Monoclinic CoPd2NiSi4 from first principles

The starting structure is that of NiSi (Pnma), with 1/2 of the Ni replaced by Pd and 1/4 of the Ni replaced by Co in one ordered arrangement.

VASP relaxed the cell in r2SCAN, with PBE PAW potentials (Si, Co, Ni, Pd), a 450 eV cutoff, Gaussian smearing of 0.1 eV. A copy was also relaxed with PBEsol (VASP) and the machine-learned potential MACE-MPA-0.

Computing times, on virtual CPUs of a shared AMD EPYC server
Method | k-points | One run
r2SCAN (VASP) | 4×9×4 | not given
r2SCAN (GPAW) | 4×9×4 | 15 min on 8 CPUs
PBEsol (VASP) | 4×9×4 | not given
LAK (VASP) | 4×9×4 | not given
MACE-MPA-0 | n/a | 1.1 s on 1 CPU
One run is the wall time to compute the 16-atom cell from scratch, at fixed geometry with those k-points, plus any analysis of its bands, orbitals and charges, which differs between methods.

The properties listed below are for a state with no moment on Co or Ni. The density of states is a broadened average over interpolated bands, and can be 20% or more from the value at the Fermi level itself.

The crystal is monoclinic (Pm). Its primitive cell in extended XYZ format, in Å:
16
Lattice="0 0.7409 7.9891 -3.3246 0 0 0 -7.9843 -0.0155" pbc="T T T"
Si -1.662 -5.551 1.068
Si 0 -1.612 6.998
Si -1.662 -4.5 5.464
Si 0 -2.797 2.436
Si -1.662 -1.073 5.036
Si 0 -6.079 2.917
Si -1.662 -0.744 1.569
Si 0 -6.552 6.522
Co -1.662 -4.473 3.158
Co -1.662 -0.048 7.241
Ni 0 -0.48 3.175
Ni 0 -7.191 0.806
Pd 0 -4.15 7.216
Pd -1.662 -3.128 0.745
Pd 0 -2.793 4.754
Pd -1.662 -6.775 4.684

At 0 K, MACE-MPA-0 finds no imaginary vibration in a supercell of 64 atoms.

Method | Formation energy (eV/atom) | Volume per atom (Å³) | Bulk modulus (GPa) | Density of states within 0.4 eV of E_F (states/eV per atom)
r2SCAN | −0.459 | 13.25 | n/a | 0.27
PBEsol | −0.600 | 13.09 | n/a | 0.28
MACE-MPA-0 | −0.512 | 13.32 | 163 | n/a

It has no band gap in r2SCAN.